Relaxed structures: LaYIn2O6

In LaYIn2O6 at 9 GPa, every La atom was replaced by Al or Lu. Each began in the structure of LaYIn2O6, and the atoms and the lattice relaxed at 9 GPa within its symmetry.

LaYIn2O6 (P3m1), at 9 GPa, relaxed in PBEsol (VASP):
{"group": "P3m1", "cell": {"a": 3.611, "c": 11.184}, "sites": [["In", "1a", 0, 0, 0.866], ["In", "1c", "2/3", "1/3", 0.6211], ["La", "1c", "2/3", "1/3", 0.1144], ["O", "1a", 0, 0, 0.1871], ["O", "1a", 0, 0, 0.6684], ["O", "1b", "1/3", "2/3", 0.5079], ["O", "1b", "1/3", "2/3", 0.9876], ["O", "1c", "2/3", "1/3", 0.3359], ["O", "1c", "2/3", "1/3", 0.8243], ["Y", "1a", 0, 0, 0.3873]]}

AlYIn2O6 (P3m1), at 9 GPa, relaxed in r2SCAN (VASP):
{"group": "P3m1", "cell": {"a": 3.375, "c": 11.481}, "sites": [["Al", "1c", "2/3", "1/3", 0.1386], ["In", "1a", 0, 0, 0.903], ["In", "1c", "2/3", "1/3", 0.6308], ["O", "1a", 0, 0, 0.157], ["O", "1a", 0, 0, 0.667], ["O", "1b", "1/3", "2/3", 0.0094], ["O", "1b", "1/3", "2/3", 0.4884], ["O", "1c", "2/3", "1/3", 0.2995], ["O", "1c", "2/3", "1/3", 0.8286], ["Y", "1a", 0, 0, 0.3776]]}

AlYIn2O6 (P3m1), at 9 GPa, relaxed in PBEsol (VASP):
{"group": "P3m1", "cell": {"a": 3.371, "c": 11.381}, "sites": [["Al", "1c", "2/3", "1/3", 0.1366], ["In", "1a", 0, 0, 0.9021], ["In", "1c", "2/3", "1/3", 0.6281], ["O", "1a", 0, 0, 0.1584], ["O", "1a", 0, 0, 0.6692], ["O", "1b", "1/3", "2/3", 0.0115], ["O", "1b", "1/3", "2/3", 0.4884], ["O", "1c", "2/3", "1/3", 0.3004], ["O", "1c", "2/3", "1/3", 0.8289], ["Y", "1a", 0, 0, 0.3764]]}

LuYIn2O6 (P3m1), at 9 GPa, relaxed in r2SCAN (VASP):
{"group": "P3m1", "cell": {"a": 3.511, "c": 11.325}, "sites": [["In", "1a", 0, 0, 0.8794], ["In", "1c", "2/3", "1/3", 0.625], ["Lu", "1c", "2/3", "1/3", 0.121], ["O", "1a", 0, 0, 0.1741], ["O", "1a", 0, 0, 0.6728], ["O", "1b", "1/3", "2/3", 0.5017], ["O", "1b", "1/3", "2/3", 0.9985], ["O", "1c", "2/3", "1/3", 0.32], ["O", "1c", "2/3", "1/3", 0.8277], ["Y", "1a", 0, 0, 0.38]]}

LuYIn2O6 (P3m1), at 9 GPa, relaxed in PBEsol (VASP):
{"group": "P3m1", "cell": {"a": 3.502, "c": 11.225}, "sites": [["In", "1a", 0, 0, 0.8803], ["In", "1c", "2/3", "1/3", 0.6239], ["Lu", "1c", "2/3", "1/3", 0.1214], ["O", "1a", 0, 0, 0.1746], ["O", "1a", 0, 0, 0.6724], ["O", "1b", "1/3", "2/3", 0.5002], ["O", "1b", "1/3", "2/3", 0.9997], ["O", "1c", "2/3", "1/3", 0.3199], ["O", "1c", "2/3", "1/3", 0.8277], ["Y", "1a", 0, 0, 0.3798]]}
